Computed properties of In3AsO7 (Cmcm)

This crystal was built from Y3BiO7 (Cmcm) by replacing Y by In, then replacing Bi by As.

How was it computed?
The geometry is from HSE06 (VASP, 520 eV cutoff) under symmetry constraints. Values from r2SCAN (VASP), the machine-learned potential MACE-MPA-0 and PBEsol (VASP) follow a separate relaxation.

Computing times, on virtual CPUs of a shared Intel Xeon server
Method | k-points | One run
HSE06 (VASP) | 2×2×2 | 14 min on 16 CPUs
PBEsol (VASP) | 5×5×4 | 1.9 min on 6 CPUs
r2SCAN (VASP) | 5×5×4 | 3 min on 8 CPUs
G0W0@r2SCAN (VASP) | 2×2×2 | 23 min on 16 CPUs
evGW0@r2SCAN (VASP) | 2×2×2 | 23 min on 16 CPUs
MACE-MPA-0 | n/a | under 1 s on 1 CPU
One run is the wall time to compute the 22-atom cell from scratch, at fixed geometry with those k-points, plus any analysis of its bands, orbitals and charges, which differs between methods. Semilocal runs correct the energies, forces and stresses of HSE06 (VASP) for a coarse k-mesh, and a single run's time leaves them out.

The HSE06 k-mesh is coarse, which can put its gap about 0.1 eV off.

What does the calculation predict?
Property | HSE06 | r2SCAN | MACE-MPA-0 | PBEsol
Band gap (eV) | 2.58 | 1.46 | n/a | 0.75
Formation energy (eV/atom) | −1.546 | −1.726 | −1.608 | −1.573
Volume per atom (Å³) | 11.30 | 11.39 | 11.81 | 11.43
Harmonic-mean electron mass (m_e) | n/a | 0.202 | n/a | 0.166
Harmonic-mean hole mass (m_e) | n/a | 1.29 | n/a | 1.25

In HSE06 the gap is indirect; the valence edge is mainly O p; the conduction edge is mainly In s and O s. The self-consistent evGW0@r2SCAN in the program VASP gives a band gap of 2.52 eV.

What is known of its stability?
At 0 K, MACE-MPA-0 finds it unstable against strain.

Where are the atoms?
data_In3AsO7
_symmetry_space_group_name_H-M 'Cmcm'
_symmetry_Int_Tables_number 63
_cell_length_a 7.101
_cell_length_b 9.991
_cell_length_c 7.011
_cell_angle_alpha 90
_cell_angle_beta 90
_cell_angle_gamma 90
loop_
_atom_site_label
_atom_site_fract_x
_atom_site_fract_y
_atom_site_fract_z
O1 0 0.1394 0.75
O2 0 0.5476 0.25
O3 0 0.1287 0.25
O4 0.1868 0.3756 0.0228
In1 0 0 0
In2 0.2617 0.2355 0.25
As1 0 0.5 0

As has 6 O at 1.82 Å.